Sr2Pd3P3 (Immm)

The starting structure is Materials Project mp-1179773.

How was it computed?
Our DFT code relaxed the cell in r2SCAN, with our DFT code's soft PAW datasets, plane waves to 500 eV, Gaussian smearing of 0.1 eV. A copy was also relaxed with PBEsol (our DFT code), the machine-learned potential PET-OMat-S and the hybrid HSE06 (our DFT code).

Computing times, on virtual CPUs of a shared AMD EPYC server
Method | k-points | One run
r2SCAN (our DFT code) | 8×8×8 | 1.7 min on 6 CPUs
r2SCAN (VASP) | 8×8×8 | not given
PBEsol (our DFT code) | 8×8×8 | 1.9 min on 2 CPUs
r2SCAN+SOC (our DFT code) | 8×8×8 | 3.5 min on 8 CPUs
HSE06 (our DFT code) | 8×8×8 | 97 s on 16 CPUs
PET-OMat-S | n/a | under 1 s on 1 CPU
One run is the wall time to compute the 16-atom cell from scratch, at fixed geometry with those k-points, plus any analysis of its bands, orbitals and charges, which differs between methods.

The formation energy's elemental references include orthorhombic P. HSE06 tends to make a metal's bands too wide and its moments too large, so a GGA is often nearer to measurement. The density of states is a broadened average over interpolated bands, and can be 20% or more from the value at the Fermi level itself.

What does the calculation predict?
Method | Formation energy (eV/atom) | Bulk modulus (GPa) | Density of states within 0.4 eV of E_F (states/eV per atom) | Shear modulus (GPa)
r2SCAN | −1.011 | n/a | 0.34 | n/a
PBEsol | −0.972 | 105 | 0.37 | 51
PET-OMat-S | −0.917 | 90 | n/a | 42
HSE06 | −1.050 | n/a | 0.23 | n/a

What is known of its stability?
At 0 K, PBEsol finds no imaginary vibration at the zone centre.

Where are the atoms?
The crystal is orthorhombic (Immm). Its primitive cell in POSCAR format:
Sr2Pd3P3
1.0
-4.2007 0 0
0 4.2447 0
2.1004 -2.1223 -17.1676
P Sr Pd
6 4 6
Direct
0.7113 0.7113 0.4226
0.2887 0.2887 0.5774
0.6456 0.6456 0.2912
0.3544 0.3544 0.7088
0.0401 0.5401 0.0801
0.9599 0.4599 0.9199
0.8225 0.8225 0.645
0.1775 0.1775 0.355
0.4274 0.9274 0.8547
0.5726 0.0726 0.1453
0 0 0
0.5 0.5 0
0.2493 0.7493 0.4986
0.7507 0.2507 0.5014
0.1101 0.6101 0.2202
0.8899 0.3899 0.7798